Relaxed structures: InN

One point defect at a time was put into InN: In vacancy; H interstitial. The perfect cell has 32 atoms. Its lattice was held, and the atoms relaxed.

A neutral In vacancy in InN (Fm-3m), 32-atom cell, relaxed in PBEsol (Quantum ESPRESSO):
{"group": "Im-3m", "cell": {"a": 9.281}, "sites": [["In", "6b", 0, 0, 0.5], ["In", "24h", 0, 0.246, 0.246], ["N", "8c", 0.25, 0.25, 0.25], ["N", "12d", 0, 0.25, 0.5], ["N", "12e", 0, 0, 0.2669]]}

A neutral H interstitial in InN (Fm-3m), 32-atom cell, relaxed in PBEsol (Quantum ESPRESSO):
{"group": "R3m", "cell": {"a": 13.125, "c": 8.037}, "sites": [["H", "3a", 0, 0, 0.0969], ["In", "3a", 0, 0, 0.4946], ["In", "9b", 0.0904, 0.1808, 0.171], ["In", "9b", 0.167, 0.334, 0.8305], ["In", "9b", 0.169, 0.0845, 0.83], ["In", "18c", 0.0012, 0.25, 0.4994], ["N", "3a", 0, 0, 0.9679], ["N", "9b", 0.0835, 0.167, 0.6622], ["N", "9b", 0.1638, 0.0819, 0.3234], ["N", "9b", 0.1686, 0.3373, 0.3336], ["N", "18c", 0.0013, 0.251, 0.9987]]}
